Relaxed structures: AgCuGa

In AgCuGa, one Ga atom in 12 was replaced by Zn, Ge or In. All runs used one cell of 36 atoms, in which the atoms and the lattice relaxed.

AgCuGa (P-6m2), relaxed in PBEsol:
{"group": "P-6m2", "cell": {"a": 4.263, "c": 2.769}, "sites": [["Ag", "1d", "1/3", "2/3", 0.5], ["Cu", "1a", 0, 0, 0], ["Ga", "1e", "2/3", "1/3", 0]]}

Zn substituting for Ga in AgCuGa (P-6m2), 1 in 12, relaxed in r2SCAN:
{"group": "P-6m2", "cell": {"a": 8.59, "c": 8.31}, "sites": [["Ag", "1f", "2/3", "1/3", 0.5], ["Ag", "2i", "2/3", "1/3", 0.1667], ["Ag", "3k", 0.1664, 0.3328, 0.5], ["Ag", "6n", 0.1684, 0.3367, 0.1661], ["Cu", "1a", 0, 0, 0], ["Cu", "2g", 0, 0, 0.33], ["Cu", "3j", 0.5006, 0.0013, 0], ["Cu", "6n", 0.0003, 0.5002, 0.3332], ["Ga", "2h", "1/3", "2/3", 0.3296], ["Ga", "3j", 0.333, 0.1665, 0], ["Ga", "6n", 0.3331, 0.1665, 0.3327], ["Zn", "1c", "1/3", "2/3", 0]]}

Zn substituting for Ga in AgCuGa (P-6m2), 1 in 12, relaxed in PBEsol:
{"group": "P-6m2", "cell": {"a": 8.535, "c": 8.244}, "sites": [["Ag", "1d", "1/3", "2/3", 0.5], ["Ag", "2h", "1/3", "2/3", 0.1667], ["Ag", "3k", 0.3336, 0.1668, 0.5], ["Ag", "6n", 0.3305, 0.1653, 0.1662], ["Cu", "1e", "2/3", "1/3", 0], ["Cu", "2i", "2/3", "1/3", 0.3305], ["Cu", "3j", 0.1671, 0.3342, 0], ["Cu", "6n", 0.1665, 0.3331, 0.3336], ["Ga", "2g", 0, 0, 0.329], ["Ga", "3j", 0.5001, 0.0001, 0], ["Ga", "6n", 0.5001, 0.0002, 0.3328], ["Zn", "1a", 0, 0, 0]]}

Ge substituting for Ga in AgCuGa (P-6m2), 1 in 12, relaxed in r2SCAN:
{"group": "P-6m2", "cell": {"a": 8.543, "c": 8.509}, "sites": [["Ag", "1d", "1/3", "2/3", 0.5], ["Ag", "2h", "1/3", "2/3", 0.1659], ["Ag", "3k", 0.3293, 0.1646, 0.5], ["Ag", "6n", 0.3404, 0.1702, 0.1678], ["Cu", "1e", "2/3", "1/3", 0], ["Cu", "2i", "2/3", "1/3", 0.3419], ["Cu", "3j", 0.1655, 0.331, 0], ["Cu", "6n", 0.1666, 0.3333, 0.3346], ["Ga", "2g", 0, 0, 0.3304], ["Ga", "3j", 0.0006, 0.5003, 0], ["Ga", "6n", 0.0003, 0.5001, 0.3349], ["Ge", "1a", 0, 0, 0]]}

Ge substituting for Ga in AgCuGa (P-6m2), 1 in 12, relaxed in PBEsol:
{"group": "P-6m2", "cell": {"a": 8.494, "c": 8.415}, "sites": [["Ag", "1f", "2/3", "1/3", 0.5], ["Ag", "2i", "2/3", "1/3", 0.1661], ["Ag", "3k", 0.168, 0.3359, 0.5], ["Ag", "6n", 0.1639, 0.3277, 0.1676], ["Cu", "1a", 0, 0, 0], ["Cu", "2g", 0, 0, 0.3394], ["Cu", "3j", 0.0017, 0.5009, 0], ["Cu", "6n", 0.0001, 0.5001, 0.334], ["Ga", "2h", "1/3", "2/3", 0.3321], ["Ga", "3j", 0.3337, 0.1668, 0], ["Ga", "6n", 0.3335, 0.1668, 0.3343], ["Ge", "1c", "1/3", "2/3", 0]]}

In substituting for Ga in AgCuGa (P-6m2), 1 in 12, relaxed in r2SCAN:
{"group": "P-6m2", "cell": {"a": 8.634, "c": 8.384}, "sites": [["Ag", "1f", "2/3", "1/3", 0.5], ["Ag", "2i", "2/3", "1/3", 0.1683], ["Ag", "3k", 0.1671, 0.3343, 0.5], ["Ag", "6n", 0.1633, 0.3267, 0.168], ["Cu", "1a", 0, 0, 0], ["Cu", "2g", 0, 0, 0.3362], ["Cu", "3j", 0.5073, 0.0147, 0], ["Cu", "6n", 0.0008, 0.5004, 0.33], ["Ga", "2h", "1/3", "2/3", 0.3402], ["Ga", "3j", 0.3302, 0.1651, 0], ["Ga", "6n", 0.3345, 0.1673, 0.3341], ["In", "1c", "1/3", "2/3", 0]]}

In substituting for Ga in AgCuGa (P-6m2), 1 in 12, relaxed in PBEsol:
{"group": "P-6m2", "cell": {"a": 8.576, "c": 8.317}, "sites": [["Ag", "1d", "1/3", "2/3", 0.5], ["Ag", "2h", "1/3", "2/3", 0.1683], ["Ag", "3k", 0.3321, 0.166, 0.5], ["Ag", "6n", 0.3399, 0.17, 0.168], ["Cu", "1e", "2/3", "1/3", 0], ["Cu", "2i", "2/3", "1/3", 0.3365], ["Cu", "3j", 0.1738, 0.3476, 0], ["Cu", "6n", 0.1663, 0.3326, 0.3305], ["Ga", "2g", 0, 0, 0.3396], ["Ga", "3j", 0.5016, 0.0032, 0], ["Ga", "6n", 0.0011, 0.5006, 0.334], ["In", "1a", 0, 0, 0]]}
